NaMnF4 (Cmmm)

The starting structure is that of LiVF4 (Pmmn), with Li replaced by Na and V replaced by Mn.

We optimised the atoms and lattice with plane-wave PBEsol in VASP, keeping the symmetry. We then ran the hybrid PBE0 (VASP) and r2SCAN (GPAW) on the result. For comparison we relaxed it with the machine-learned potential PET-OMat-S.

Computing times, on virtual CPUs of a shared server
Method | k-points | One run
PBEsol (VASP) | 6×6×9 | not given
r2SCAN (GPAW) | 6×6×9 | 3.3 min on 4 CPUs
r2SCAN (VASP) | 6×6×9 | not given
PBE0 (VASP) | 3×3×5 | not given
PET-OMat-S | n/a | under 1 s on 1 CPU
One run is the wall time to compute the 6-atom cell from scratch, at fixed geometry with those k-points, plus any analysis of its bands, orbitals and charges, which differs between methods.

A machine-learned potential finds that this structure, once disturbed, distorts and gains at least 11 meV per atom. The PBE0 k-mesh misses a band edge, which was reached by a step of 0.11 eV along the PBEsol bands. The formation energy's elemental references include antiferromagnetic fcc Mn. The spins were started parallel, and another order may lie lower.

Property | Method and value
Band gap (eV) | PBEsol gives 0.09, PBE0 gives 3.77, r2SCAN gives 0.84
Formation energy (eV/atom) | PBEsol gives −2.544
Spin moment per atom (μB) | PBEsol gives 0.67, PBE0 gives 0.67, r2SCAN gives 0.67
Volume per atom (Å³) | PBEsol gives 12.84, PET-OMat-S gives 13.55

The PBEsol gap is so narrow that the bands may be crossed or inverted.

At 0 K, PET-OMat-S finds it unstable, with imaginary vibration at the zone centre (down to 239i cm⁻¹).

The crystal is orthorhombic (Cmmm). Its primitive cell in fractional coordinates:
a, b, c = 4.919, 4.919, 3.188 Å; α, β, γ = 90°, 90°, 92.81°
F 0.1769 0.8231 0.5
F 0.8231 0.1769 0.5
F 0.266 0.266 0
F 0.734 0.734 0
Na 0.5 0.5 0.5
Mn 0 0 0

Na has 6 F at 2.25 to 2.30 Å; Mn has 6 F at 1.80 to 2.03 Å.